Relaxed structures: TaCoTe2

In TaCoTe2 at 6 GPa, every Te atom was replaced by S or Se. Each began in the structure of TaCoTe2, and the atoms and the lattice relaxed at 6 GPa within its symmetry.

TaCoTe2 (P21/c), at 6 GPa, relaxed in rev-vdW-DF2 (VASP):
{"group": "P2_1/c", "cell": {"a": 7.837, "b": 6.106, "c": 7.612, "beta": 117.34}, "sites": [["Co", "4e", 0.1205, 0.148, 0.0612], ["Ta", "4e", 0.0121, 0.5149, 0.8053], ["Te", "4e", 0.2448, 0.7415, 0.6411], ["Te", "4e", 0.3396, 0.2491, 0.9179]]}

TaCoS2 (P21/c), at 6 GPa, spin-polarized, relaxed in rev-vdW-DF2 (VASP):
{"group": "P2_1/c", "cell": {"a": 6.771, "b": 5.818, "c": 7.458, "beta": 121.49}, "sites": [["Co", "4e", 0.1479, 0.1457, 0.0714], ["S", "4e", 0.2219, 0.7436, 0.649], ["S", "4e", 0.3409, 0.2361, 0.912], ["Ta", "4e", 0.0384, 0.5251, 0.8261]]}

TaCoS2 (P21/c), at 6 GPa, spin-polarized, relaxed in r2SCAN+D3(BJ) (VASP) (doubtful):
{"group": "P2_1/c", "cell": {"a": 6.778, "b": 5.788, "c": 7.52, "beta": 121.92}, "sites": [["Co", "4e", 0.1548, 0.1419, 0.074], ["S", "4e", 0.2152, 0.7434, 0.641], ["S", "4e", 0.3379, 0.2378, 0.9115], ["Ta", "4e", 0.0366, 0.5255, 0.8258]]}

TaCoSe2 (P21/c), at 6 GPa, relaxed in rev-vdW-DF2 (VASP):
{"group": "P2_1/c", "cell": {"a": 7.213, "b": 5.924, "c": 7.476, "beta": 118.89}, "sites": [["Co", "4e", 0.1287, 0.1497, 0.0646], ["Se", "4e", 0.2403, 0.744, 0.6542], ["Se", "4e", 0.3398, 0.2458, 0.9156], ["Ta", "4e", 0.0253, 0.5226, 0.8172]]}

TaCoSe2 (P21/c), at 6 GPa, relaxed in r2SCAN+D3(BJ) (VASP):
{"group": "P2_1/c", "cell": {"a": 7.184, "b": 5.937, "c": 7.452, "beta": 118.79}, "sites": [["Co", "4e", 0.1267, 0.1508, 0.0654], ["Se", "4e", 0.2365, 0.7435, 0.6532], ["Se", "4e", 0.3359, 0.2451, 0.9145], ["Ta", "4e", 0.0255, 0.5229, 0.8181]]}
